Trigonal NiSnCl6 from first principles

This crystal was built from NiCuF6 (R-3) by replacing F by Cl, then replacing Cu by Sn.

How was it computed?
We optimised the atoms and lattice with plane-wave r2SCAN in VASP, keeping the symmetry. We then ran the hybrid HSE06 (VASP) and PBEsol+SOC (VASP) on the result. For comparison we relaxed it with PBEsol (VASP).

Computing times, on virtual CPUs of a shared Intel Xeon server
Method | k-points | One run
r2SCAN (VASP) | 7×7×7 | not given
r2SCAN (GPAW) | 7×7×7 | 13 min on 8 CPUs
PBEsol (VASP) | 7×7×7 | not given
PBEsol+SOC (VASP) | 7×7×7 | not given
TPSS (VASP) | 7×7×7 | not given
SCAN+rVV10 (VASP) | 7×7×7 | not given
HSE06 (VASP) | 6×6×6 | not given
PBEsol+DMFT (w2dynamics) | 8×8×8 | not given
One run is the wall time to compute the 8-atom cell from scratch, at fixed geometry with those k-points, plus any analysis of its bands, orbitals and charges, which differs between methods. HSE06 (VASP) takes its exact exchange from every second k-point along each axis. DMFT's k-points and times are for primitive cells, which can have fewer atoms, and one run covers its bands and all the iterations of its loop.

The spins were started parallel, and another order may lie lower.

Where are the atoms?
Trigonal, R-3 (No. 148, hexagonal axes), with a = 6.105 Å, c = 16.622 Å
Cl 18f (0.0042, 0.3446, 0.2487)
Ni 3b (0, 0, 1/2)
Sn 3a (0, 0, 0)

Ni has 6 Cl at 2.41 Å; Sn has 6 Cl at 2.47 Å.

What does the calculation predict?
Property | Method and value
Band gap (eV) | r2SCAN gives 1.94, HSE06 gives 3.23, PBEsol gives 0.84, PBEsol+SOC gives 0.83
Formation energy (eV/atom) | r2SCAN gives −1.003, PBEsol gives −0.777
Spin moment per atom (μB) | r2SCAN gives 0.25, HSE06 gives 0.25, PBEsol gives 0.25, PBEsol+SOC gives 0.25
Volume per atom (Å³) | r2SCAN gives 22.36, PBEsol gives 21.66
Harmonic-mean electron mass (m_e) | r2SCAN gives 3.083, PBEsol gives 2.029

In r2SCAN the valence edge is mainly Cl p and Ni d; the conduction edge is mainly Ni d. The machine-learned potential SevenNet-0 disagrees on the volume per atom, giving 23.96 Å³. Dynamical mean-field theory (PBEsol+DMFT in w2dynamics; U = 8.9 eV and J = 0.93 eV on Ni d; a static U of 4 eV on Cl p) describes the paramagnet at 600 K. Such results depend on U and J, and a gap is typically 0.6 eV off. The paramagnet is an insulator, whose states are 38% Ni d just below the gap and 4% just above. It has a gap of about 2.5 eV and unscreened d moments of up to 1.9 μB.

What is known of its stability?
At 0 K, the machine-learned potential SevenNet-0 finds no imaginary vibration in a supercell of 64 atoms.